Cubic ScNbRh4 from first principles

ScNbRh4 was derived from ScNbCo4 (F-43m) by replacing Co by Rh.

How was it computed?
We optimised the atoms and lattice with plane-wave r2SCAN in our DFT code, keeping the symmetry. For comparison we relaxed it with the hybrid HSE06 (our DFT code) and PBEsol (our DFT code).

Computing times, on virtual CPUs of a shared AMD EPYC server
Method | k-points | One run
r2SCAN (our DFT code) | 10×10×10 | 53 s on 1 CPU
r2SCAN (VASP) | 10×10×10 | not given
PBEsol (our DFT code) | 10×10×10 | 39 s on 1 CPU
r2SCAN+rVV10 (our DFT code) | 10×10×10 | 42 s on 1 CPU
HSE06 (our DFT code) | 8×8×8 | 1.8 min on 6 CPUs
One run is the wall time to compute the 6-atom cell from scratch, at fixed geometry with those k-points, plus any analysis of its bands, orbitals and charges, which differs between methods.

A machine-learned potential finds that this structure, once disturbed, distorts and gains at least 66 meV per atom. HSE06 tends to make a metal's bands too wide and its moments too large, so a GGA is often nearer to measurement. The density of states is a broadened average over interpolated bands, and can be 20% or more from the value at the Fermi level itself.

Where are the atoms?
data_ScNbRh4
_symmetry_space_group_name_H-M 'F-43m'
_symmetry_Int_Tables_number 216
_cell_length_a 7.238
_cell_length_b 7.238
_cell_length_c 7.238
_cell_angle_alpha 90
_cell_angle_beta 90
_cell_angle_gamma 90
loop_
_atom_site_label
_atom_site_fract_x
_atom_site_fract_y
_atom_site_fract_z
Sc1 0 0 0
Rh1 0.1254 0.1254 0.6254
Nb1 0.25 0.25 0.25

What does the calculation predict?
Property | Method and value
Formation energy (eV/atom) | r2SCAN gives −0.436, HSE06 gives −0.503, PBEsol gives −0.397
Volume per atom (Å³) | r2SCAN gives 15.80, HSE06 gives 15.60, PBEsol gives 15.53
Bulk modulus (GPa) | HSE06 gives 226, PBEsol gives 225
Density of states at E_F (states/eV per atom) | r2SCAN gives 1.19, HSE06 gives 0.88, PBEsol gives 1.24
Shear modulus (GPa) | HSE06 gives 95, PBEsol gives 99
Debye temperature from elasticity (K) | HSE06 gives 416, PBEsol gives 424

It has no band gap in r2SCAN, and the states at the Fermi level are mainly Rh d and Nb d. It has none in HSE06 either.

What is known of its stability?
At 0 K, r2SCAN finds it unstable, with imaginary vibration at the zone centre (down to 111i cm⁻¹).